Relaxed structures: Bi2Pd

In Bi2Pd, every Bi atom was replaced by P, As or Pb. Each began in the structure of Bi2Pd, and the atoms and the lattice relaxed within its symmetry.

Bi2Pd (I4/mmm), relaxed in PBE+D3(BJ) (VASP):
{"group": "I4/mmm", "cell": {"a": 3.368, "c": 12.703}, "sites": [["Bi", "4e", 0, 0, 0.3604], ["Pd", "2a", 0, 0, 0]]}

Bi2Pd (I4/mmm), relaxed in r2SCAN+rVV10 (VASP):
{"group": "I4/mmm", "cell": {"a": 3.376, "c": 13.013}, "sites": [["Bi", "4e", 0, 0, 0.3649], ["Pd", "2a", 0, 0, 0]]}

Bi2Pd (I4/mmm), relaxed in vdW-DF-C09 (SIESTA):
{"group": "I4/mmm", "cell": {"a": 3.385, "c": 12.879}, "sites": [["Bi", "4e", 0, 0, 0.3622], ["Pd", "2a", 0, 0, 0]]}

P2Pd (I4/mmm), unstable to distortion according to a learned potential, relaxed in PBE+D3(BJ) (VASP):
{"group": "I4/mmm", "cell": {"a": 3.258, "c": 8.186}, "sites": [["P", "4e", 0, 0, 0.3051], ["Pd", "2a", 0, 0, 0]]}

P2Pd (I4/mmm), unstable to distortion according to a learned potential, relaxed in r2SCAN+rVV10 (VASP):
{"group": "I4/mmm", "cell": {"a": 3.319, "c": 8.259}, "sites": [["P", "4e", 0, 0, 0.2978], ["Pd", "2a", 0, 0, 0]]}

P2Pd (I4/mmm), unstable to distortion according to a learned potential, relaxed in vdW-DF-C09 (SIESTA):
{"group": "I4/mmm", "cell": {"a": 3.32, "c": 8.154}, "sites": [["P", "4e", 0, 0, 0.3098], ["Pd", "2a", 0, 0, 0]]}

As2Pd (I4/mmm), relaxed in vdW-DF-C09 (SIESTA):
{"group": "I4/mmm", "cell": {"a": 3.027, "c": 11.644}, "sites": [["As", "4e", 0, 0, 0.3563], ["Pd", "2a", 0, 0, 0]]}

Pb2Pd (I4/mmm), unstable to distortion according to a learned potential, relaxed in PBE+D3(BJ) (VASP):
{"group": "I4/mmm", "cell": {"a": 3.405, "c": 12.216}, "sites": [["Pb", "4e", 0, 0, 0.3585], ["Pd", "2a", 0, 0, 0]]}

Pb2Pd (I4/mmm), unstable to distortion according to a learned potential, relaxed in LDA (GPAW):
{"group": "I4/mmm", "cell": {"a": 3.325, "c": 12.339}, "sites": [["Pb", "4e", 0, 0, 0.3618], ["Pd", "2a", 0, 0, 0]]}

Pb2Pd (I4/mmm), unstable to distortion according to a learned potential, relaxed in r2SCAN+rVV10 (VASP):
{"group": "I4/mmm", "cell": {"a": 3.384, "c": 12.663}, "sites": [["Pb", "4e", 0, 0, 0.3641], ["Pd", "2a", 0, 0, 0]]}

Pb2Pd (I4/mmm), unstable to distortion according to a learned potential, relaxed in vdW-DF-C09 (SIESTA):
{"group": "I4/mmm", "cell": {"a": 3.408, "c": 12.345}, "sites": [["Pb", "4e", 0, 0, 0.36], ["Pd", "2a", 0, 0, 0]]}
